Relaxed structures: BaNCSCl

A uniaxial stress strained BaNCSCl along [010]. Positive strain is tensile. The atoms and the rest of the lattice relaxed, so that the only stress is the imposed one.

BaNCSCl (P21/m), relaxed in PBE (VASP):
{"group": "P2_1/m", "cell": {"a": 5.887, "b": 4.647, "c": 8.975, "beta": 98.69}, "sites": [["Ba", "2e", 0.2117, 0.25, 0.3035], ["C", "2e", 0.392, 0.25, 0.8424], ["Cl", "2e", 0.2508, 0.75, 0.547], ["N", "2e", 0.4235, 0.75, 0.196], ["S", "2e", 0.1391, 0.25, 0.8955]]}

BaNCSCl (P21/m), relaxed in PBEsol (SIESTA):
{"group": "P2_1/m", "cell": {"a": 5.805, "b": 4.607, "c": 8.393, "beta": 99.34}, "sites": [["Ba", "2e", 0.2119, 0.25, 0.3009], ["C", "2e", 0.3921, 0.25, 0.8485], ["Cl", "2e", 0.2516, 0.75, 0.5527], ["N", "2e", 0.4125, 0.75, 0.1846], ["S", "2e", 0.1271, 0.25, 0.8954]]}

BaNCSCl (P21/m), -1.5% uniaxial strain along [010], relaxed in PBE (VASP):
{"group": "P2_1/m", "cell": {"a": 5.897, "b": 4.577, "c": 9.076, "beta": 98.58}, "sites": [["Ba", "2e", 0.2104, 0.25, 0.3044], ["C", "2e", 0.3917, 0.25, 0.8419], ["Cl", "2e", 0.2515, 0.75, 0.5471], ["N", "2e", 0.4243, 0.75, 0.1966], ["S", "2e", 0.14, 0.25, 0.8955]]}

BaNCSCl (P21/m), -1.5% uniaxial strain along [010], relaxed in PBEsol (SIESTA):
{"group": "P2_1/m", "cell": {"a": 5.817, "b": 4.538, "c": 8.474, "beta": 99.24}, "sites": [["Ba", "2e", 0.2108, 0.25, 0.3013], ["C", "2e", 0.3917, 0.25, 0.8488], ["Cl", "2e", 0.2525, 0.75, 0.5535], ["N", "2e", 0.414, 0.75, 0.1852], ["S", "2e", 0.1286, 0.25, 0.8975]]}

BaNCSCl (P21/m), +1.5% uniaxial strain along [010], relaxed in PBE (VASP):
{"group": "P2_1/m", "cell": {"a": 5.877, "b": 4.716, "c": 8.883, "beta": 98.8}, "sites": [["Ba", "2e", 0.2128, 0.25, 0.3026], ["C", "2e", 0.3923, 0.25, 0.8429], ["Cl", "2e", 0.2501, 0.75, 0.547], ["N", "2e", 0.4226, 0.75, 0.1954], ["S", "2e", 0.1383, 0.25, 0.8954]]}

BaNCSCl (P21/m), +1.5% uniaxial strain along [010], relaxed in PBEsol (SIESTA):
{"group": "P2_1/m", "cell": {"a": 5.79, "b": 4.677, "c": 8.315, "beta": 99.43}, "sites": [["Ba", "2e", 0.2128, 0.25, 0.3004], ["C", "2e", 0.3927, 0.25, 0.8484], ["Cl", "2e", 0.2509, 0.75, 0.552], ["N", "2e", 0.4107, 0.75, 0.1837], ["S", "2e", 0.1256, 0.25, 0.8933]]}

BaNCSCl (P21/m), +3% uniaxial strain along [010], relaxed in PBE (VASP):
{"group": "P2_1/m", "cell": {"a": 5.865, "b": 4.786, "c": 8.799, "beta": 98.92}, "sites": [["Ba", "2e", 0.2137, 0.25, 0.3018], ["C", "2e", 0.3928, 0.25, 0.8433], ["Cl", "2e", 0.2496, 0.75, 0.5471], ["N", "2e", 0.4215, 0.75, 0.1947], ["S", "2e", 0.1373, 0.25, 0.895]]}

BaNCSCl (P21/m), +3% uniaxial strain along [010], relaxed in PBEsol (SIESTA):
{"group": "P2_1/m", "cell": {"a": 5.777, "b": 4.746, "c": 8.236, "beta": 99.51}, "sites": [["Ba", "2e", 0.2135, 0.25, 0.3], ["C", "2e", 0.3933, 0.25, 0.8483], ["Cl", "2e", 0.2504, 0.75, 0.5515], ["N", "2e", 0.4089, 0.75, 0.1826], ["S", "2e", 0.124, 0.25, 0.8909]]}

BaNCSCl (P21/m), +3% uniaxial strain along [010], other dimensions held, relaxed in PBE (VASP):
{"group": "P2_1/m", "cell": {"a": 5.888, "b": 4.786, "c": 8.975, "beta": 98.69}, "sites": [["Ba", "2e", 0.2145, 0.25, 0.3037], ["C", "2e", 0.392, 0.25, 0.8405], ["Cl", "2e", 0.2491, 0.75, 0.5454], ["N", "2e", 0.4238, 0.75, 0.1985], ["S", "2e", 0.1387, 0.25, 0.8935]]}

BaNCSCl (P21/m), +3% uniaxial strain along [010], other dimensions held, relaxed in PBEsol (SIESTA):
{"group": "P2_1/m", "cell": {"a": 5.804, "b": 4.746, "c": 8.392, "beta": 99.33}, "sites": [["Ba", "2e", 0.214, 0.25, 0.3008], ["C", "2e", 0.3909, 0.25, 0.8463], ["Cl", "2e", 0.2495, 0.75, 0.5496], ["N", "2e", 0.4139, 0.75, 0.1874], ["S", "2e", 0.1252, 0.25, 0.893]]}
